GeTiO3 (I4/m)

This crystal was derived from PbTiO3 (I4/m) by replacing Pb by Ba, then replacing Ba by Ge.

Method
VASP relaxed the cell in r2SCAN, with PBE PAW potentials (O, Ti_sv, Ge_d), a 520 eV cutoff, Gaussian smearing of 0.02 eV. That geometry also served for the hybrid HSE06 (VASP). A copy was also relaxed with PBEsol (VASP) and the machine-learned potential SevenNet-0.

Computing times, on virtual CPUs of a shared Intel Xeon server
Method | k-points | One run
r2SCAN (VASP) | 6×6×6 | not given
r2SCAN (GPAW) | 6×6×6 | 91 min on 8 CPUs
PBEsol (VASP) | 6×6×6 | not given
MS0 (VASP) | 6×6×6 | not given
TPSS (VASP) | 6×6×6 | not given
HSE06 (VASP) | 3×3×3 | not given
SevenNet-0 | n/a | under 1 s on 1 CPU
One run is the wall time to compute the 20-atom cell from scratch, at fixed geometry with those k-points, plus any analysis of its bands, orbitals and charges, which differs between methods.

A machine-learned potential finds that this structure, once disturbed, distorts and gains at least 39 meV per atom.

Structure
{"space_group": "I4/m (No. 87)", "abc_angstrom": [12.32, 12.32, 3.688], "angles": [90, 90, 90], "sites": [["O", "8h", 0.3956, 0.0248, 0], ["O", "8h", 0.2034, 0.327, 0], ["O", "8h", 0.4457, 0.2602, 0], ["Ti", "8h", 0.1453, 0.4641, 0], ["Ge", "8h", 0.1378, 0.1914, 0]]}

Ti has 6 O at 1.80 to 2.28 Å; Ge has 3 O at 1.86 to 2.19 Å.

Stability
At 0 K, SevenNet-0 finds it unstable, with imaginary vibration at the zone centre (down to 37i cm⁻¹).

Properties
Property | r2SCAN | HSE06 | PBEsol | SevenNet-0
Band gap (eV) | 1.94 | 2.77 | 1.47 | n/a
Formation energy (eV/atom) | −2.411 | n/a | −2.306 | −2.283
Volume per atom (Å³) | 14.00 | n/a | 13.60 | 15.65
Harmonic-mean electron mass (m_e) | 0.885 | n/a | 0.771 | n/a
Harmonic-mean hole mass (m_e) | 1.06 | n/a | 1.05 | n/a

In r2SCAN the gap is direct; the valence edge is mainly O p and Ge s; the conduction edge is mainly Ti d.